Monoclinic Cu2ZnSnS3Se from first principles

Cu2ZnSnS3Se was built from Cu2CdSnS3Se (Cm) by rearranging the Cu and Sn atoms into a pattern of space group Cc, then replacing Cd by Zn.

Structure relaxed by r2SCAN in the program VASP. Also run on that structure: the hybrid HSE06 (VASP). Relaxed separately: PBEsol (VASP).

Computing times, on virtual CPUs of a shared AMD EPYC server
Method | k-points | One run
r2SCAN (VASP) | 5×5×4 | not given
r2SCAN (GPAW) | 5×5×4 | 23 min on 8 CPUs
PBEsol (VASP) | 5×5×4 | not given
v2-sregTM (VASP) | 5×5×4 | not given
HSE06 (VASP) | 6×6×4 | not given
One run is the wall time to compute the 16-atom cell from scratch, at fixed geometry with those k-points, plus any analysis of its bands, orbitals and charges, which differs between methods. HSE06 (VASP) takes its exact exchange from every second k-point along each axis.

The formation energy's elemental references include the S8 molecule. HSE06 tends to make a metal's bands too wide and its moments too large, so a GGA is often nearer to measurement. The density of states is a broadened average over interpolated bands, and can be 20% or more from the value at the Fermi level itself.

The crystal is monoclinic (Cc). Its primitive cell in fractional coordinates:
a, b, c = 6.716, 6.716, 7.784 Å; α, β, γ = 90.07°, 90.07°, 71.1°
S 0.3426 0.3903 0.4978
S 0.8903 0.8426 0.9978
S 0.8744 0.386 0.7494
S 0.3662 0.8735 0.2497
S 0.3735 0.8662 0.7497
S 0.886 0.3744 0.2494
Cu 0.2795 0.7509 0.499
Cu 0.2509 0.7795 0.999
Cu 0.2551 0.2281 0.2628
Cu 0.7281 0.7551 0.7628
Sn 0.7364 0.226 0.9987
Sn 0.726 0.2364 0.4987
Se 0.3369 0.3938 0.0038
Se 0.8938 0.8369 0.5038
Zn 0.2648 0.2189 0.7417
Zn 0.7189 0.7648 0.2417

Property | r2SCAN | HSE06 | PBEsol
Formation energy (eV/atom) | −0.469 | n/a | −0.385
Volume per atom (Å³) | 20.76 | n/a | 20.30
Density of states within 0.4 eV of E_F (states/eV per atom) | 0.28 | 0.13 | 0.30

It has no band gap in r2SCAN, and the states at the Fermi level are mainly Cu d and S p. It has none in HSE06 either.

At 0 K, the machine-learned potential MACE-MPA-0 finds no imaginary vibration in a supercell of 64 atoms.